Relaxed structures: CoNiAs2

Films of CoNiAs2 with (001) faces were cut to different thicknesses. Each has the bulk's composition, and bare surfaces. Indices refer to the conventional cell of the ordered crystal (Pnnm). On the hexagonal axes of the simpler crystal in which Co and Ni aren't told apart, (001) is of the type {11-20}. The in-plane lattice was held at the bulk's, and all atoms relaxed.

The (001) surface of CoNiAs2 (Pnnm), 9.1 Å film, relaxed in PBE (VASP):
20
Lattice="5.0125 0 0 0 6.2256 0 0 0 20.241" pbc="T T F"
As 0.012 3.507 6.408
As 2.494 5.832 6.408
Ni 3.759 1.556 6.791
Co 1.253 1.556 6.864
Ni 1.253 4.669 8.181
Co 3.759 4.669 8.253
As 0.003 0.456 8.371
As 2.503 2.656 8.371
Co 1.253 1.556 10.121
Ni 3.759 1.556 10.121
As 0.012 3.67 10.121
As 2.494 5.668 10.121
As 0.003 0.456 11.87
As 2.503 2.656 11.87
Co 3.759 4.669 11.988
Ni 1.253 4.669 12.06
Co 1.253 1.556 13.377
Ni 3.759 1.556 13.45
As 0.012 3.507 13.833
As 2.494 5.832 13.833
